Relaxed structures: CBiO3

One point defect at a time was put into a sheet of CBiO3: C vacancy; Bi vacancy. The perfect cell has 40 atoms. Its lattice was held, and the atoms relaxed.

A sheet of CBiO3, relaxed in r2SCAN (our DFT code):
40
Lattice="5.0463 8.7397 0 -10.092 0.0004 0 0 0 16.1429" pbc="T T F"
Bi -5.046 0 6.523
Bi 0 0 6.523
Bi -2.523 4.37 6.523
Bi 2.523 4.37 6.523
O -7.569 0.175 6.561
O -2.523 0.175 6.561
C -7.569 1.457 6.567
C -2.523 1.457 6.567
O -8.679 2.098 6.561
O -6.459 2.098 6.561
O -3.633 2.098 6.561
O -1.413 2.098 6.561
O -5.046 4.545 6.561
O 0 4.545 6.561
C -5.046 5.827 6.567
C 0 5.827 6.567
O -6.156 6.468 6.561
O -3.936 6.468 6.561
O -1.11 6.468 6.561
O 1.11 6.468 6.561
Bi -5.046 0 9.619
Bi 0 0 9.619
O -6.156 2.273 9.582
O -3.936 2.272 9.582
O -1.11 2.272 9.582
O 1.11 2.272 9.582
C -5.046 2.913 9.576
C 0 2.913 9.576
O -5.046 4.195 9.582
O 0 4.195 9.582
Bi -2.523 4.37 9.619
Bi 2.523 4.37 9.619
O -3.633 6.642 9.582
O -1.413 6.642 9.582
O 1.413 6.642 9.582
O 3.633 6.642 9.582
C -2.523 7.283 9.576
C 2.523 7.283 9.576
O -2.523 8.565 9.582
O 2.523 8.565 9.582

A sheet of CBiO3, relaxed in PBEsol (our DFT code):
40
Lattice="5.0332 8.717 0 -10.0657 0.0004 0 0 0 16.1429" pbc="T T F"
Bi -5.033 0 6.527
Bi 0 0 6.527
O -7.549 0.167 6.546
O -2.516 0.167 6.546
O -8.663 2.096 6.546
O -6.436 2.096 6.546
O -3.63 2.096 6.546
O -1.403 2.096 6.546
Bi -2.516 4.359 6.527
Bi 2.517 4.359 6.527
O -5.033 4.526 6.546
O 0 4.526 6.546
O -6.146 6.455 6.546
O -3.919 6.455 6.546
O -1.113 6.454 6.546
O 1.114 6.454 6.546
C -7.549 1.453 6.551
C -2.516 1.453 6.551
C -5.033 5.812 6.551
C 0 5.811 6.551
Bi -5.033 0 9.616
Bi 0 0 9.616
O -6.146 2.263 9.597
O -3.919 2.263 9.597
O -1.114 2.263 9.597
O 1.114 2.263 9.597
C -5.033 2.906 9.592
C 0 2.906 9.592
O -5.033 4.192 9.597
O 0 4.192 9.597
Bi -2.516 4.359 9.616
Bi 2.517 4.359 9.616
O -3.63 6.622 9.597
O -1.403 6.621 9.597
O 1.403 6.621 9.597
O 3.63 6.621 9.597
C -2.516 7.264 9.592
C 2.517 7.264 9.592
O -2.516 8.55 9.597
O 2.517 8.55 9.597

A sheet of CBiO3, relaxed in r2SCAN+D4 (our DFT code):
40
Lattice="5.0392 8.7275 0 -10.0778 0.0004 0 0 0 16.1429" pbc="T T F"
Bi -5.039 0 6.528
Bi 0 0 6.528
Bi -2.519 4.364 6.528
Bi 2.52 4.364 6.528
O -7.558 0.173 6.573
O -2.519 0.173 6.573
C -7.558 1.455 6.579
C -2.519 1.455 6.579
O -8.668 2.096 6.573
O -6.448 2.096 6.573
O -3.629 2.096 6.573
O -1.409 2.095 6.573
O -5.039 4.537 6.573
O 0 4.537 6.573
C -5.039 5.819 6.579
C 0 5.818 6.579
O -6.149 6.459 6.573
O -3.929 6.459 6.573
O -1.11 6.459 6.573
O 1.11 6.459 6.573
Bi -5.039 0 9.615
Bi 0 0 9.615
O -6.149 2.269 9.57
O -3.929 2.269 9.57
O -1.11 2.268 9.57
O 1.11 2.268 9.57
C -5.039 2.909 9.564
C 0 2.909 9.564
O -5.039 4.191 9.57
O 0 4.191 9.57
Bi -2.519 4.364 9.615
Bi 2.52 4.364 9.615
O -3.629 6.632 9.57
O -1.409 6.632 9.57
O 1.41 6.632 9.57
O 3.63 6.632 9.57
C -2.519 7.273 9.564
C 2.52 7.273 9.564
O -2.519 8.555 9.57
O 2.52 8.555 9.57

A sheet of CBiO3, relaxed in LDA (SIESTA):
40
Lattice="5.0048 8.6678 0 -10.0089 0.0004 0 0 0 16.1429" pbc="T T F"
Bi -5.004 0 6.548
Bi 0 0 6.548
Bi -2.502 4.334 6.548
Bi 2.502 4.334 6.548
O -7.507 0.149 6.611
O -2.502 0.149 6.611
C -7.507 1.445 6.619
C -2.502 1.445 6.619
O -8.629 2.093 6.611
O -6.385 2.093 6.611
O -3.624 2.093 6.611
O -1.38 2.093 6.611
O -5.004 4.483 6.611
O 0 4.483 6.611
C -5.004 5.779 6.619
C 0 5.779 6.619
O -6.126 6.427 6.611
O -3.882 6.427 6.611
O -1.122 6.427 6.611
O 1.122 6.426 6.611
O -6.127 2.242 9.532
O -3.882 2.242 9.532
O -1.122 2.242 9.532
O 1.122 2.241 9.532
C -5.004 2.89 9.524
C 0 2.889 9.524
O -5.004 4.185 9.532
O 0 4.185 9.532
O -3.624 6.576 9.532
O -1.38 6.576 9.532
O 1.38 6.575 9.532
O 3.625 6.575 9.532
C -2.502 7.223 9.524
C 2.502 7.223 9.524
O -2.502 8.519 9.532
O 2.503 8.519 9.532
Bi -5.004 0 9.595
Bi 0 0 9.595
Bi -2.502 4.334 9.595
Bi 2.502 4.334 9.595

A neutral C vacancy in a sheet of CBiO3, 40-atom cell, spin-polarized, relaxed in r2SCAN (our DFT code):
39
Lattice="5.0463 8.7397 0 -10.092 0.0004 0 0 0 16.1429" pbc="T T F"
Bi -4.731 0.182 6.431
Bi -0.315 0.182 6.431
Bi -2.523 4.006 6.431
Bi 2.523 4.37 6.447
O -7.569 0.167 6.528
C -7.569 1.42 6.519
O -8.677 2.102 6.509
O -6.46 2.102 6.509
O -5.05 4.544 6.509
O 0.005 4.544 6.509
C -5.013 5.845 6.519
C -0.032 5.845 6.519
O -6.159 6.464 6.509
O -3.929 6.472 6.528
O -1.117 6.472 6.528
O 1.113 6.464 6.509
O -2.523 0.07 6.551
O -3.724 2.15 6.551
O -1.322 2.15 6.551
Bi -5.036 0.006 9.591
Bi -0.01 0.006 9.591
O -6.14 2.262 9.614
O 1.095 2.262 9.614
C -5.035 2.907 9.647
C -0.01 2.907 9.647
O -5.029 4.187 9.614
O -0.017 4.187 9.614
Bi -2.523 4.359 9.591
Bi 2.523 4.37 9.555
O 1.412 6.661 9.614
O 3.635 6.661 9.614
C -2.523 7.283 9.641
C 2.523 7.295 9.647
O -3.924 2.266 9.727
O -1.122 2.266 9.727
O -3.633 6.642 9.65
O -1.412 6.642 9.65
O -2.523 8.566 9.65
O 2.523 8.579 9.727

A neutral C vacancy in a sheet of CBiO3, 40-atom cell, spin-polarized, relaxed in PBEsol (our DFT code):
39
Lattice="5.0332 8.717 0 -10.0657 0.0004 0 0 0 16.1429" pbc="T T F"
Bi -4.73 0.175 6.448
Bi -0.303 0.175 6.448
Bi -2.516 4.008 6.448
O -2.516 0.079 6.548
O -7.549 0.165 6.482
C -7.549 1.423 6.488
O -8.659 2.108 6.487
O -6.439 2.108 6.487
O -3.707 2.14 6.548
O -1.326 2.14 6.548
Bi 2.517 4.359 6.456
O -5.045 4.523 6.487
O 0.012 4.523 6.487
C -5.007 5.827 6.488
C -0.026 5.826 6.488
O -6.155 6.446 6.487
O 1.122 6.445 6.487
O -3.917 6.456 6.482
O -1.116 6.456 6.482
Bi -5.021 0.007 9.598
Bi -0.012 0.007 9.598
O -6.137 2.256 9.643
O 1.104 2.256 9.643
O -5.022 4.187 9.643
O -0.011 4.187 9.643
Bi -2.516 4.345 9.598
Bi 2.517 4.359 9.564
O -3.63 6.621 9.645
O -1.402 6.621 9.645
O 1.402 6.633 9.643
O 3.631 6.633 9.643
C -2.516 7.264 9.637
O -2.516 8.551 9.645
O -3.912 2.259 9.74
O -1.121 2.259 9.74
C -5.027 2.902 9.673
C -0.006 2.902 9.673
C 2.517 7.271 9.673
O 2.517 8.559 9.74

A neutral C vacancy in a sheet of CBiO3, 40-atom cell, spin-polarized, relaxed in r2SCAN+D4 (our DFT code):
39
Lattice="5.0392 8.7275 0 -10.0778 0.0004 0 0 0 16.1429" pbc="T T F"
Bi -4.724 0.182 6.436
Bi -0.315 0.182 6.436
Bi -2.519 4.001 6.436
Bi 2.52 4.364 6.431
C -7.558 1.419 6.531
O -8.666 2.102 6.505
O -6.45 2.102 6.505
O -5.045 4.536 6.505
O 0.006 4.536 6.505
C -5.008 5.836 6.531
C -0.031 5.836 6.531
O -6.153 6.455 6.505
O 1.114 6.454 6.505
O -2.519 0.068 6.572
O -7.558 0.167 6.569
O -3.72 2.148 6.572
O -1.318 2.148 6.572
O -3.923 6.462 6.569
O -1.115 6.462 6.569
Bi 2.52 4.364 9.531
Bi -5.031 0.005 9.587
Bi -0.008 0.005 9.587
O -6.133 2.258 9.591
O 1.095 2.258 9.591
C -5.028 2.903 9.63
C -0.01 2.903 9.63
O -5.022 4.183 9.591
O -0.017 4.183 9.591
Bi -2.519 4.355 9.587
O 1.408 6.651 9.591
O 3.631 6.651 9.591
C 2.52 7.285 9.63
O -3.918 2.262 9.72
O -1.121 2.262 9.72
O -3.629 6.632 9.661
O -1.409 6.632 9.661
C -2.519 7.273 9.654
O -2.519 8.555 9.661
O 2.52 8.567 9.72

A neutral C vacancy in a sheet of CBiO3, 40-atom cell, spin-polarized, relaxed in LDA (SIESTA):
39
Lattice="5.0048 8.6678 0 -10.0089 0.0004 0 0 0 16.1429" pbc="T T F"
Bi 2.502 4.334 6.444
Bi -4.756 0.143 6.498
Bi -0.248 0.143 6.498
O -8.625 2.094 6.532
O -6.389 2.094 6.532
Bi -2.502 4.048 6.498
O -5.007 4.486 6.532
O 0.003 4.486 6.532
O -6.125 6.423 6.532
O 1.121 6.422 6.532
O -7.507 0.136 6.596
C -7.507 1.41 6.559
C -4.974 5.796 6.559
C -0.03 5.796 6.559
O -3.871 6.433 6.596
O -1.133 6.433 6.596
O -2.502 0.077 6.689
O -3.686 2.129 6.689
O -1.318 2.128 6.689
O -6.117 2.235 9.54
O 1.112 2.235 9.54
O -4.994 4.18 9.54
O -0.011 4.18 9.54
Bi 2.502 4.334 9.499
O 1.38 6.587 9.54
O 3.625 6.587 9.54
Bi -4.995 0.006 9.585
Bi -0.009 0.005 9.585
C -4.998 2.886 9.585
C -0.006 2.886 9.585
Bi -2.502 4.323 9.585
O -3.624 6.575 9.579
O -1.38 6.575 9.579
C -2.502 7.223 9.567
C 2.502 7.231 9.585
O -2.502 8.519 9.579
O -3.878 2.239 9.696
O -1.126 2.239 9.696
O 2.503 8.524 9.696
